Relaxed structures: ZnMn2SnO6

In ZnMn2SnO6, one O atom in 24 (3-fold site) was replaced by N, P or Se. All runs used one cell of 40 atoms, in which the atoms and the lattice relaxed.

ZnMn2SnO6 (R3), spin-polarized, relaxed in PBEsol:
{"group": "R3", "cell": {"a": 5.147, "c": 13.883}, "sites": [["Mn", "3a", 0, 0, 0.2798], ["Mn", "3a", 0, 0, 0.7861], ["O", "9b", 0.0119, 0.6342, 0.0474], ["O", "9b", 0.0158, 0.3063, 0.8766], ["Sn", "3a", 0, 0, 0.4856], ["Zn", "3a", 0, 0, 0.9997]]}

N substituting for O (3-fold site) in ZnMn2SnO6 (R3), 1 in 24, spin-polarized, relaxed in r2SCAN:
40
Lattice="0.0041 5.9434 4.6311 -5.1041 -2.9792 4.6362 5.1742 -3.0149 4.691" pbc="T T T"
O -0.685 -1.582 2.858
O 1.77 0.167 2.936
O -1.051 1.463 2.916
Mn 0.006 -0.012 3.897
Zn -2.541 1.473 4.617
Zn 0.02 5.926 4.645
O -1.864 -3.023 5.347
O -4.185 -1.319 5.339
O -1.556 -0.174 5.311
O 0.693 1.41 5.335
O -1.627 3.141 5.313
O 1.078 4.313 5.251
O 3.282 -3.039 5.361
O 0.93 -1.357 5.38
O 3.578 -0.176 5.369
Mn -2.536 -1.507 6.325
Mn -0.019 2.923 6.333
Mn 2.59 -1.52 6.355
Sn 0.004 -0.01 6.786
O -3.238 -0.13 7.549
O -0.682 -4.651 7.574
O 1.834 -2.83 7.602
O -1.035 -1.572 7.577
O 1.867 -0.194 7.58
O 4.395 1.634 7.596
O -3.576 2.936 7.555
O 1.543 2.92 7.554
N -0.804 1.698 7.65
Mn 0.041 -3.015 8.532
Mn -2.5 1.49 8.49
Mn 2.6 1.455 8.52
Zn 0.048 2.901 9.248
Zn -2.506 -1.521 9.3
O 0.736 -1.568 10.009
O -1.581 0.14 9.989
O 1.051 1.288 10.014
Mn 0.064 -0.043 10.994
Sn 0.075 -3.02 11.414
Sn -2.522 1.461 11.373
Sn 2.636 1.452 11.399

N substituting for O (3-fold site) in ZnMn2SnO6 (R3), 1 in 24, spin-polarized, relaxed in PBEsol:
40
Lattice="-0.0045 5.9196 4.5787 -5.0981 -2.9689 4.5951 5.17 -3.0154 4.6445" pbc="T T T"
O -0.652 -1.539 2.862
O 1.719 0.172 2.927
O -1.036 1.399 2.897
Mn 0.009 -0.015 3.899
Zn -2.539 1.467 4.586
Zn 0.016 5.893 4.6
O -1.532 -0.171 5.226
O 0.682 1.383 5.24
O -1.634 3.15 5.233
O 1.053 4.279 5.205
O 3.266 -3.068 5.279
O -1.887 -3.032 5.268
O -4.196 -1.298 5.254
O 0.91 -1.334 5.292
O 3.601 -0.193 5.272
Mn -2.538 -1.502 6.246
Mn 2.581 -1.528 6.266
Mn -0.014 2.909 6.252
Sn 0.005 -0.009 6.768
O -0.645 -4.591 7.508
O 1.769 -2.826 7.536
O -1.017 -1.616 7.514
O 1.909 -0.156 7.51
O -3.214 -0.099 7.476
O 4.32 1.622 7.524
O -3.572 2.871 7.489
O 1.567 2.852 7.483
N -0.827 1.712 7.559
Mn -2.495 1.476 8.433
Mn 0.041 -3.015 8.491
Mn 2.596 1.437 8.481
Zn 0.031 2.877 9.147
Zn -2.502 -1.52 9.21
O -1.602 0.164 9.842
O 0.712 -1.601 9.87
O 1.08 1.271 9.868
Mn 0.054 -0.051 10.856
Sn 0.068 -3.026 11.347
Sn 2.629 1.423 11.336
Sn -2.527 1.452 11.294

P substituting for O (3-fold site) in ZnMn2SnO6 (R3), 1 in 24, spin-polarized, relaxed in r2SCAN:
40
Lattice="-0.1008 5.8595 4.6548 -5.4026 -3.0141 4.8722 5.2178 -3.0233 4.6639" pbc="T T T"
O -0.715 -1.508 2.797
O -1.066 1.405 2.895
O 1.814 0.241 2.957
Mn -0.056 -0.022 3.899
Zn 5.079 -2.999 4.69
Zn 2.468 1.362 4.732
Zn -2.771 1.353 4.762
Zn -0.107 -3.075 5.188
O 0.542 1.327 5.345
O 0.891 4.371 5.289
O 3.178 -3.086 5.367
O 0.861 -1.421 5.42
O -4.621 -1.296 5.439
O 3.471 -0.216 5.422
O -1.832 3.032 5.382
O -2.168 -3.127 5.535
O -1.756 -0.28 5.455
Mn -0.107 2.932 6.275
Mn 2.579 -1.584 6.426
Mn -2.793 -1.508 6.51
Sn -0.064 -0.225 6.825
O 4.359 1.61 7.536
O 1.486 2.833 7.454
O 1.83 -0.303 7.649
O 1.804 -2.888 7.699
O -1.034 -1.819 7.658
O -0.908 -4.627 7.79
O -3.604 -0.085 7.772
O -3.74 2.793 7.817
P -0.939 1.662 7.985
Mn 2.481 1.398 8.533
Mn -0.117 -3.077 8.715
Mn -3.017 1.395 8.835
O 0.462 -1.706 10.097
O -2.142 0.111 10.078
O 0.842 1.145 10.283
Mn -0.222 -0.144 11.172
Sn 2.485 1.273 11.517
Sn -0.25 -3.084 11.586
Sn -2.896 1.385 11.658

P substituting for O (3-fold site) in ZnMn2SnO6 (R3), 1 in 24, spin-polarized, relaxed in PBEsol:
40
Lattice="-0.0846 5.8841 4.6444 -5.3681 -3.0141 4.8274 5.1483 -2.9841 4.605" pbc="T T T"
O -0.702 -1.465 2.793
O -1.039 1.357 2.896
O 1.754 0.227 2.958
Mn -0.067 -0.013 3.901
Zn 5.026 -2.938 4.63
Zn 2.479 1.411 4.681
Zn -0.14 -3.031 5.126
O 3.109 -3.056 5.262
O 0.794 -1.352 5.334
O 3.482 -0.196 5.325
O 0.534 1.356 5.258
O -1.823 3.101 5.303
O 0.903 4.377 5.262
O -4.498 -1.313 5.447
O -1.759 -0.248 5.382
O -2.182 -3.082 5.498
Mn -0.096 2.965 6.2
Mn 2.534 -1.543 6.335
Mn -2.778 -1.508 6.461
Sn -0.096 -0.164 6.802
O 1.493 2.803 7.405
O 4.291 1.643 7.494
O 1.692 -2.83 7.607
O -1.136 -1.764 7.584
O 1.825 -0.231 7.588
O -0.893 -4.627 7.735
O -3.53 -0.122 7.734
O -3.777 2.803 7.738
P -0.967 1.76 7.901
Mn 2.457 1.433 8.492
Mn -0.126 -3.032 8.641
Mn -2.991 1.407 8.775
Zn 2.392 -1.595 9.343
O 0.432 -1.634 10.023
O -2.034 0.14 10.045
O 0.801 1.193 10.169
Mn -0.236 -0.105 11.087
Sn 2.432 1.349 11.447
Sn -0.265 -3.054 11.513
Sn -2.871 1.409 11.614

Se substituting for O (3-fold site) in ZnMn2SnO6 (R3), 1 in 24, spin-polarized, relaxed in r2SCAN:
40
Lattice="-0.175 6.0544 4.8546 -5.4826 -2.9567 4.9612 5.0643 -2.9192 4.5249" pbc="T T T"
O -0.823 -1.357 2.928
O 1.767 0.215 2.919
O -1.047 1.449 3.003
Mn -0.102 0.056 3.922
Zn 4.906 -2.821 4.555
Zn 2.384 1.566 4.772
O 3.002 -3.066 5.142
Zn -0.325 -2.932 5.18
O 0.621 -1.258 5.339
O 0.451 1.349 5.322
O 3.35 -0.059 5.386
O 0.804 4.6 5.421
O -2.019 3.296 5.475
O -2.245 -2.919 5.688
O -4.615 -1.241 5.659
O -1.978 -0.102 5.653
Mn 2.42 -1.432 6.347
Mn -0.177 3.17 6.294
Mn -2.911 -1.425 6.677
Sn -0.201 -0.052 6.818
O 4.246 1.76 7.532
O 1.426 2.984 7.542
O 1.579 -2.698 7.572
O 1.616 -0.02 7.745
O -1.256 -1.55 7.75
O -1.063 -4.491 7.92
O -3.714 -0.145 7.983
Se -1.165 1.874 8.039
O -3.929 3.045 7.975
Mn 2.325 1.62 8.612
Mn -0.264 -2.896 8.755
Mn -3.27 1.579 9.033
Zn 2.174 -1.383 9.42
O 0.254 -1.533 10.123
O -2.258 0.376 10.366
O 0.506 1.49 10.431
Mn -0.448 0.122 11.311
Sn -0.481 -2.868 11.624
Sn 2.203 1.645 11.585
Sn -3.063 1.659 11.905

Se substituting for O (3-fold site) in ZnMn2SnO6 (R3), 1 in 24, spin-polarized, relaxed in PBEsol:
40
Lattice="-0.1512 5.9772 4.7731 -5.4696 -2.9859 4.9349 5.0729 -2.9303 4.5343" pbc="T T T"
O -0.783 -1.383 2.876
O 1.763 0.238 2.932
O -1.045 1.394 2.966
Mn -0.087 0.022 3.896
Zn 4.905 -2.828 4.583
Zn 2.397 1.501 4.732
Zn -0.298 -2.976 5.231
O 2.992 -3.026 5.18
O 0.658 -1.302 5.295
O 3.369 -0.122 5.349
O 0.46 1.332 5.282
O -1.959 3.227 5.393
O 0.808 4.525 5.357
O -2.257 -3.011 5.61
O -4.593 -1.268 5.604
O -1.948 -0.156 5.569
Mn -0.149 3.096 6.229
Mn 2.436 -1.478 6.332
Mn -2.89 -1.453 6.613
Sn -0.181 -0.105 6.78
O 4.216 1.728 7.499
O 1.429 2.898 7.463
O 1.571 -2.74 7.567
O -1.226 -1.636 7.672
O 1.68 -0.116 7.658
O -1.016 -4.549 7.863
O -3.682 -0.127 7.938
O -3.911 2.914 7.896
Se -1.135 1.833 7.979
Mn 2.361 1.551 8.534
Mn -0.229 -2.937 8.711
Mn -3.218 1.495 8.987
Zn 2.204 -1.449 9.392
O 0.26 -1.549 10.095
O -2.215 0.266 10.264
O 0.555 1.353 10.333
Mn -0.42 0.023 11.241
Sn 2.242 1.517 11.522
Sn -0.458 -2.939 11.591
Sn -3.032 1.553 11.829
